InGaTe (P3m1)

The starting structure is a calculated one from the Alexandria database (agm001266059).

Our DFT code relaxed the cell in r2SCAN, with our DFT code's soft PAW datasets, plane waves to 500 eV, Gaussian smearing of 0.1 eV. A copy was also relaxed with the hybrid HSE06 (our DFT code), PBEsol (our DFT code) and the hybrid HISS+SOC (our DFT code).

Computing times, on virtual CPUs of a shared Intel Xeon server
Method | k-points | One run
r2SCAN (our DFT code) | 11×11×7 | 1.7 min on 1 CPU
r2SCAN (GPAW) | 11×11×7 | not given
PBEsol (our DFT code) | 11×11×7 | 69 s on 1 CPU
r2SCAN+SOC (our DFT code) | 11×11×7 | 2.9 min on 1 CPU
HSE06 (our DFT code) | 9×9×6 | 1.9 min on 4 CPUs
HISS+SOC (our DFT code) | 9×9×6 | 3.6 min on 16 CPUs
One run is the wall time to compute the 3-atom cell from scratch, at fixed geometry with those k-points, plus any analysis of its bands, orbitals and charges, which differs between methods.

The Fermi velocity is from interpolated bands, which at times puts it 10 to 20% too low. HSE06 tends to make a metal's bands too wide and its moments too large, so a GGA is often nearer to measurement. HISS+SOC tends to make a metal's bands too wide and its moments too large, so a GGA is often nearer to measurement. HISS is a doubly range-separated hybrid on PBE, with exact exchange only at middle range. The density of states is a broadened average over interpolated bands, and can be 20% or more from the value at the Fermi level itself.

The crystal is trigonal (P3m1). Its primitive cell in POSCAR format:
InGaTe
1.0
0 3.6613 2.1139
0 -3.6613 2.1139
5.3252 0 0
Ga In Te
1 1 1
Direct
0.3333 0.6667 0.3301
0 0 0.003
0.6667 0.3333 0.6288

Property | r2SCAN | HSE06 | PBEsol | HISS+SOC
Formation energy (eV/atom) | −0.185 | −0.180 | −0.146 | n/a
Volume per atom (Å³) | 27.48 | 28.36 | 26.25 | 28.11
Bulk modulus (GPa) | n/a | 26 | 36 | n/a
Density of states at E_F (states/eV per atom) | 0.31 | 0.22 | 0.33 | 0.24
Shear modulus (GPa) | n/a | 17 | n/a | n/a
Debye temperature from elasticity (K) | n/a | 182 | n/a | n/a
Highest phonon at Γ (cm⁻¹) | 134 | 126 | 137 | n/a
Mean Fermi velocity (10⁵ m/s) | 8.1 | 7.1 | 8.7 | 8.1

It has no band gap in r2SCAN. It has none in HSE06 or HISS+SOC either.

At 0 K, r2SCAN finds no imaginary vibration at the zone centre.